Relaxed structures: KGa3

In KGa3, one Ga atom in 18 (6-fold site) was replaced by Ge, Hg or Pb. All runs used one cell of 24 atoms, in which the atoms and the lattice relaxed.

KGa3 (F222), relaxed in PBEsol (GPAW):
{"group": "F222", "cell": {"a": 8.798, "b": 8.868, "c": 14.757}, "sites": [["Ga", "4a", 0, 0, 0], ["Ga", "16k", 0.1024, 0.1034, 0.2793], ["Ga", "16k", 0.1523, 0.152, 0.1075], ["K", "4b", 0, 0, 0.5], ["K", "8h", 0.25, 0.25, 0.6262]]}

Ge substituting for Ga (6-fold site) in KGa3 (F222), 1 in 18, relaxed in r2SCAN (VASP):
24
Lattice="-3.1534 -3.1469 -7.3922 3.1048 3.1452 -7.3708 6.1651 -6.1986 0.0198" pbc="T T T"
Ga 3.047 -4.386 -11.509
Ga 2.997 -1.815 -11.534
Ga 4.849 -6.214 -10.617
Ga 1.247 0.012 -10.593
K -0.043 -3.109 -9.252
K 6.187 -3.085 -9.224
Ga 3.015 -7.447 -8.982
Ga 3.043 -5.001 -8.978
Ga 3.053 -1.217 -8.977
Ga 3.099 1.247 -8.987
K 6.117 -6.196 -7.355
Ga -3.118 -3.147 -7.403
Ga 3.088 -3.113 -7.368
K 6.157 0.051 -7.37
Ga -1.267 -3.131 -5.757
Ga 1.199 -3.082 -5.751
Ga 7.411 -3.076 -5.75
Ga 4.968 -3.107 -5.749
K 3.004 -6.198 -5.517
K 3.079 -0.003 -5.519
Ga -0.096 -1.278 -4.18
Ga 6.184 -4.924 -4.113
Ge 1.795 -3.102 -3.208
Ga 4.383 -3.083 -3.227

Ge substituting for Ga (6-fold site) in KGa3 (F222), 1 in 18, relaxed in PBEsol (GPAW):
24
Lattice="-3.1537 -3.1602 -7.4422 3.128 3.1592 -7.4307 6.141 -6.1785 0.0108" pbc="T T T"
Ga 3.049 -4.372 -11.61
Ga 3.038 -1.809 -11.615
Ga 4.841 -6.21 -10.692
Ga 1.255 0.026 -10.667
K -0.047 -3.114 -9.324
K 6.18 -3.055 -9.301
Ga 2.995 -7.448 -9.056
Ga 3.036 -4.973 -9.06
Ga 3.054 -1.216 -9.045
Ga 3.115 1.268 -9.049
Ga -3.121 -3.154 -7.452
K 6.101 -6.175 -7.415
Ga 3.088 -3.105 -7.43
K 6.178 0.074 -7.438
Ga -1.287 -3.148 -5.785
Ga 1.197 -3.087 -5.813
Ga 4.951 -3.083 -5.797
Ga 7.421 -3.045 -5.803
K 3.004 -6.198 -5.564
K 3.092 0.01 -5.565
Ga 6.184 -4.899 -4.154
Ga -0.088 -1.279 -4.191
Ge 1.777 -3.109 -3.259
Ga 4.369 -3.05 -3.261

Hg substituting for Ga (6-fold site) in KGa3 (F222), 1 in 18, relaxed in r2SCAN (VASP):
24
Lattice="-3.137 -3.1055 -7.4191 3.1848 3.1043 -7.439 6.2848 -6.1722 -0.0209" pbc="T T T"
Ga 3.172 -4.354 -11.602
Ga 3.155 -1.807 -11.59
Ga 5.027 -6.17 -10.746
Ga 1.321 0 -10.71
K 0.007 -3.116 -9.327
K 6.314 -3.06 -9.327
Ga 3.2 -7.411 -9.076
Ga 3.213 -4.952 -9.067
Ga 3.132 -1.226 -9.058
Ga 3.132 1.242 -9.067
Ga 9.44 -3.065 -7.451
K 0.041 -6.176 -7.406
Ga 3.117 -3.09 -7.413
K 0.016 -0.017 -7.434
Ga 7.531 -3.041 -5.857
Ga -1.262 -3.106 -5.806
Ga 1.202 -3.121 -5.82
Ga 5.074 -3.077 -5.843
K 3.162 -0.008 -5.559
K 3.152 -6.163 -5.528
Ga 6.306 -4.9 -4.205
Ga 0.001 -1.288 -4.17
Ga 4.561 -3.09 -3.283
Hg 1.979 -3.085 -3.204

Hg substituting for Ga (6-fold site) in KGa3 (F222), 1 in 18, relaxed in PBEsol (GPAW):
24
Lattice="-3.1375 -3.106 -7.4461 3.1857 3.1045 -7.4661 6.2799 -6.1664 -0.0213" pbc="T T T"
Ga 3.163 -4.351 -11.655
Ga 3.154 -1.802 -11.642
Ga 5.021 -6.168 -10.774
Ga 1.316 0.006 -10.739
K 0.01 -3.112 -9.361
K 6.311 -3.057 -9.354
Ga 3.192 -7.419 -9.113
Ga 3.203 -4.938 -9.104
Ga 3.141 -1.235 -9.093
Ga 3.131 1.256 -9.103
Ga 9.44 -3.059 -7.475
K 0.017 -0.019 -7.462
K 0.042 -6.173 -7.431
Ga 3.118 -3.089 -7.439
Ga 5.063 -3.069 -5.867
Ga 7.541 -3.038 -5.877
Ga -1.265 -3.104 -5.83
Ga 1.225 -3.122 -5.83
K 3.165 -0.006 -5.582
K 3.154 -6.16 -5.545
Ga 6.305 -4.896 -4.231
Ga 0 -1.288 -4.196
Ga 4.534 -3.09 -3.291
Hg 1.954 -3.082 -3.207

Pb substituting for Ga (6-fold site) in KGa3 (F222), 1 in 18, relaxed in r2SCAN (VASP):
24
Lattice="-3.2323 -3.1371 -7.379 3.247 3.1471 -7.3902 6.4276 -6.2314 -0.0024" pbc="T T T"
Ga 6.433 -6.197 -14.75
Ga 3.273 -4.391 -11.514
Ga 3.055 -1.855 -11.497
Ga 5.114 -6.222 -10.665
Ga 1.31 0.046 -10.638
K -0.008 -3.115 -9.272
K 6.486 -3.112 -9.214
Ga 3.316 -7.459 -8.97
Ga 3.307 -5.012 -8.958
Ga 3.073 -1.213 -8.92
Ga 3.091 1.241 -8.933
K 0.068 -6.262 -7.358
K 6.374 -6.218 -7.385
Ga 3.236 -3.131 -7.323
Ga 1.145 -3.141 -5.945
Ga -1.28 -3.171 -5.814
Ga 5.241 -3.082 -5.815
Ga 7.686 -3.05 -5.843
K 3.214 0.01 -5.562
K 3.212 -6.24 -5.503
Ga 6.512 -4.93 -4.151
Ga -0.122 -1.264 -4.135
Pb 1.955 -3.161 -3.24
Ga 4.812 -3.098 -3.237

Pb substituting for Ga (6-fold site) in KGa3 (F222), 1 in 18, relaxed in PBEsol (GPAW):
24
Lattice="-3.2517 -3.1437 -7.4051 3.2339 3.1518 -7.4013 6.4065 -6.2145 0.0109" pbc="T T T"
Ga 3.234 -4.381 -11.55
Ga 3.036 -1.841 -11.545
Ga 5.076 -6.213 -10.674
Ga 1.281 0.046 -10.642
K -0.024 -3.115 -9.293
K 6.467 -3.097 -9.217
Ga 3.279 -7.458 -8.991
Ga 3.273 -4.979 -8.977
Ga 3.087 1.254 -8.952
Ga 3.055 -1.224 -8.942
Ga 3.156 -9.333 -7.372
K 0.012 -6.261 -7.372
K 6.328 -6.204 -7.385
Ga 3.226 -3.12 -7.32
Ga 1.131 -3.143 -5.964
Ga -1.315 -3.166 -5.825
Ga 5.207 -3.074 -5.804
Ga 7.673 -3.045 -5.842
K 3.191 0.016 -5.575
K 3.172 -6.23 -5.516
Ga 6.479 -4.916 -4.159
Ga -0.138 -1.271 -4.161
Pb 1.934 -3.162 -3.252
Ga 4.765 -3.07 -3.21
